Relaxed structures: ScAlN2

One point defect at a time was put into strained ScAlN2: Sc vacancy; Al-on-Sc antisite. The perfect cell has 32 atoms. Its lattice was held, and the atoms relaxed.

ScAlN2 (R-3m), under +2% of biaxial strain in the (0001) plane ({111} on the underlying cubic axes), relaxed in LDA (VASP):
{"group": "R-3m", "cell": {"a": 3.062, "c": 29.136}, "sites": [["Al", "6c", 0, 0, 0.3728], ["N", "3a", 0, 0, 0], ["N", "3b", 0, 0, 0.5], ["N", "6c", 0, 0, 0.2558], ["Sc", "6c", 0, 0, 0.1221]]}

A neutral Sc vacancy in ScAlN2 (R-3m), under +2% of biaxial strain in the (0001) plane ({111} on the underlying cubic axes), 32-atom cell, relaxed in LDA (VASP):
{"group": "R3m", "cell": {"a": 6.124, "c": 29.136}, "sites": [["Al", "3a", 0, 0, 0.1284], ["Al", "3a", 0, 0, 0.8723], ["Al", "9b", 0.1675, 0.3351, 0.4607], ["Al", "9b", 0.1734, 0.3469, 0.2091], ["N", "3a", 0, 0, 0.244], ["N", "3a", 0, 0, 0.4999], ["N", "3a", 0, 0, 0.7552], ["N", "3a", 0, 0, 0.9993], ["N", "9b", 0.0009, 0.5004, 0.4988], ["N", "9b", 0.002, 0.501, 0.7567], ["N", "9b", 0.016, 0.508, 0.0025], ["N", "9b", 0.1724, 0.3449, 0.5748], ["Sc", "3a", 0, 0, 0.3792], ["Sc", "9b", 0.0046, 0.5023, 0.3756], ["Sc", "9b", 0.1668, 0.3335, 0.955]]}

A neutral Al-on-Sc antisite in ScAlN2 (R-3m), under +2% of biaxial strain in the (0001) plane ({111} on the underlying cubic axes), 32-atom cell, relaxed in LDA (VASP):
{"group": "R3m", "cell": {"a": 6.124, "c": 29.136}, "sites": [["Al", "3a", 0, 0, 0.1276], ["Al", "3a", 0, 0, 0.6243], ["Al", "3a", 0, 0, 0.8717], ["Al", "9b", 0.0014, 0.5007, 0.1269], ["Al", "9b", 0.1693, 0.3385, 0.2071], ["N", "3a", 0, 0, 0.2445], ["N", "3a", 0, 0, 0.4997], ["N", "3a", 0, 0, 0.7556], ["N", "3a", 0, 0, 0.9997], ["N", "9b", 0.0022, 0.5011, 0.5005], ["N", "9b", 0.0134, 0.5067, 0.2456], ["N", "9b", 0.1671, 0.3342, 0.0888], ["N", "9b", 0.1703, 0.3406, 0.3322], ["Sc", "3a", 0, 0, 0.3765], ["Sc", "9b", 0.0004, 0.5002, 0.6216], ["Sc", "9b", 0.0005, 0.5003, 0.3775]]}
